Relaxed structures: SnSiGe2

In SnSiGe2, one Ge atom in 16 was replaced by C, P or As. All runs used one cell of 32 atoms, in which the atoms and the lattice relaxed.

C substituting for Ge in SnSiGe2 (P-4m2), 1 in 16, relaxed in r2SCAN:
{"group": "Fmm2", "cell": {"a": 16.188, "b": 16.264, "c": 11.581}, "sites": [["C", "4a", 0, 0, 0.9839], ["Ge", "4a", 0, 0, 0.4876], ["Ge", "8b", 0.25, 0.25, 0.4887], ["Ge", "8c", 0, 0.2457, 0.9866], ["Ge", "8d", 0.2417, 0, 0.9877], ["Ge", "16e", 0.1209, 0.1219, 0.7686], ["Ge", "16e", 0.123, 0.1226, 0.2573], ["Si", "8d", 0.1033, 0, 0.8924], ["Si", "8d", 0.1287, 0, 0.3745], ["Si", "16e", 0.1237, 0.2495, 0.3722], ["Sn", "8c", 0, 0.1101, 0.1079], ["Sn", "8c", 0, 0.1279, 0.624], ["Sn", "16e", 0.2474, 0.1231, 0.6281]]}

C substituting for Ge in SnSiGe2 (P-4m2), 1 in 16, relaxed in PBEsol:
{"group": "Fmm2", "cell": {"a": 16.155, "b": 16.251, "c": 11.552}, "sites": [["C", "4a", 0, 0, 0.9845], ["Ge", "4a", 0, 0, 0.4871], ["Ge", "8b", 0.25, 0.25, 0.4888], ["Ge", "8c", 0, 0.2454, 0.9866], ["Ge", "8d", 0.2412, 0, 0.9869], ["Ge", "16e", 0.1208, 0.1215, 0.7694], ["Ge", "16e", 0.1228, 0.1226, 0.2573], ["Si", "8d", 0.1026, 0, 0.8931], ["Si", "8d", 0.129, 0, 0.3744], ["Si", "16e", 0.1239, 0.2494, 0.3719], ["Sn", "8c", 0, 0.1096, 0.1074], ["Sn", "8c", 0, 0.1279, 0.6237], ["Sn", "16e", 0.2471, 0.1229, 0.628]]}

P substituting for Ge in SnSiGe2 (P-4m2), 1 in 16, relaxed in r2SCAN:
{"group": "Fmm2", "cell": {"a": 16.417, "b": 16.532, "c": 11.671}, "sites": [["Ge", "4a", 0, 0, 0.7633], ["Ge", "8b", 0.25, 0.25, 0.2622], ["Ge", "8c", 0, 0.2495, 0.2625], ["Ge", "8d", 0.2495, 0, 0.2646], ["Ge", "16e", 0.1236, 0.1257, 0.9886], ["Ge", "16e", 0.1247, 0.1238, 0.4864], ["P", "4a", 0, 0, 0.2644], ["Si", "8c", 0, 0.1231, 0.3716], ["Si", "8c", 0, 0.1253, 0.8739], ["Si", "16e", 0.2497, 0.125, 0.8758], ["Sn", "8d", 0.1242, 0, 0.1263], ["Sn", "8d", 0.1255, 0, 0.6251], ["Sn", "16e", 0.1244, 0.249, 0.6242]]}

P substituting for Ge in SnSiGe2 (P-4m2), 1 in 16, relaxed in PBEsol:
{"group": "Fmm2", "cell": {"a": 16.399, "b": 16.507, "c": 11.633}, "sites": [["Ge", "4a", 0, 0, 0.7635], ["Ge", "8b", 0.25, 0.25, 0.2622], ["Ge", "8c", 0, 0.2492, 0.2629], ["Ge", "8d", 0.2494, 0, 0.2652], ["Ge", "16e", 0.1236, 0.1257, 0.9884], ["Ge", "16e", 0.1247, 0.1236, 0.4861], ["P", "4a", 0, 0, 0.2642], ["Si", "8c", 0, 0.1225, 0.3715], ["Si", "8c", 0, 0.1254, 0.8738], ["Si", "16e", 0.2496, 0.1251, 0.8758], ["Sn", "8d", 0.1242, 0, 0.1264], ["Sn", "8d", 0.1257, 0, 0.6253], ["Sn", "16e", 0.1243, 0.2488, 0.6241]]}

As substituting for Ge in SnSiGe2 (P-4m2), 1 in 16, relaxed in r2SCAN:
{"group": "Fmm2", "cell": {"a": 16.454, "b": 16.583, "c": 11.702}, "sites": [["As", "4a", 0, 0, 0.2637], ["Ge", "4a", 0, 0, 0.7631], ["Ge", "8b", 0.25, 0.25, 0.2625], ["Ge", "8c", 0, 0.2488, 0.7622], ["Ge", "8d", 0.2498, 0, 0.7642], ["Ge", "16e", 0.1241, 0.126, 0.9878], ["Ge", "16e", 0.1251, 0.1247, 0.4876], ["Si", "8c", 0, 0.1245, 0.874], ["Si", "8c", 0, 0.128, 0.3753], ["Si", "16e", 0.2498, 0.1252, 0.8752], ["Sn", "8d", 0.1249, 0, 0.6247], ["Sn", "8d", 0.1273, 0, 0.1227], ["Sn", "16e", 0.1249, 0.2495, 0.6249]]}

As substituting for Ge in SnSiGe2 (P-4m2), 1 in 16, relaxed in PBEsol:
{"group": "Fmm2", "cell": {"a": 16.439, "b": 16.549, "c": 11.671}, "sites": [["As", "4a", 0, 0, 0.2634], ["Ge", "4a", 0, 0, 0.7631], ["Ge", "8b", 0.25, 0.25, 0.2626], ["Ge", "8c", 0, 0.2491, 0.7624], ["Ge", "8d", 0.2498, 0, 0.7648], ["Ge", "16e", 0.1241, 0.1261, 0.9874], ["Ge", "16e", 0.1252, 0.1245, 0.4874], ["Si", "8c", 0, 0.1246, 0.874], ["Si", "8c", 0, 0.1274, 0.3755], ["Si", "16e", 0.2498, 0.1253, 0.8753], ["Sn", "8d", 0.1251, 0, 0.625], ["Sn", "8d", 0.1275, 0, 0.1227], ["Sn", "16e", 0.1248, 0.2495, 0.6248]]}
